LaGdO2Se (P3m1)

This crystal was derived from LaGdO2S (P3m1; itself made from Gd2O2S by substitution) by replacing S by Se.

The geometry is from PBE (VASP, 520 eV cutoff) under symmetry constraints. Single-point runs followed with the hybrid HSE06 (VASP). Values from the machine-learned potential MACE-MPA-0 follow a separate relaxation.

Computing times, on virtual CPUs of a shared server
Method | k-points | One run
PBE (VASP) | 7×7×4 | 4.6 min on 6 CPUs
HSE06 (VASP) | 4×4×2 | 25 min on 4 CPUs
MACE-MPA-0 | n/a | under 1 s on 1 CPU
One run is the wall time to compute the 5-atom cell from scratch, at fixed geometry with those k-points, plus any analysis of its bands, orbitals and charges, which differs between methods.

PBE: Without U the 4f levels lie too near the Fermi level. HSE06: An open 4f shell can settle in one of several states. The spins were started parallel, and another order may lie lower.

The crystal is trigonal (P3m1). Its primitive cell in fractional coordinates:
a, b, c = 4.008, 4.008, 7.039 Å; α, β, γ = 90°, 90°, 120°
O 0.3333 0.6667 0.6306
O 0.6667 0.3333 0.3818
Se 0 0 0.9893
La 0.3333 0.6667 0.2882
Gd 0.6667 0.3333 0.71

La has 4 O at 2.41 and 3 Se at 3.13 Å; Gd has 4 O at 2.31 to 2.38 and 3 Se at 3.04 Å.

Property | PBE | HSE06 | MACE-MPA-0
Band gap (eV) | 1.76 | 3.35 | n/a
Formation energy (eV/atom) | −3.090 | n/a | −3.204
Spin moment per atom (μB) | 1.40 | 1.40 | n/a
Volume per atom (Å³) | 19.58 | n/a | 19.61
Bulk modulus (GPa) | n/a | n/a | 100

In PBE the valence edge is mainly Se p; the conduction edge is mainly Gd f.

At 0 K, MACE-MPA-0 finds no imaginary vibration in a supercell of 20 atoms.